Relaxed structures: NbSnS4

In NbSnS4, a fraction x of the S atoms was replaced by Se. Every composition used one cell of 6 atoms with 4 of these sites, and the atoms and the lattice relaxed.

NbSnSe4 (P2/m), relaxed in PBE+D3(BJ) (VASP):
{"group": "P2/m", "cell": {"a": 5.835, "b": 3.619, "c": 6.77, "beta": 91.15}, "sites": [["Nb", "1a", 0, 0, 0], ["Se", "2m", 0.2697, 0, 0.3089], ["Se", "2n", 0.2666, 0.5, 0.8469], ["Sn", "1f", 0, 0.5, 0.5]]}
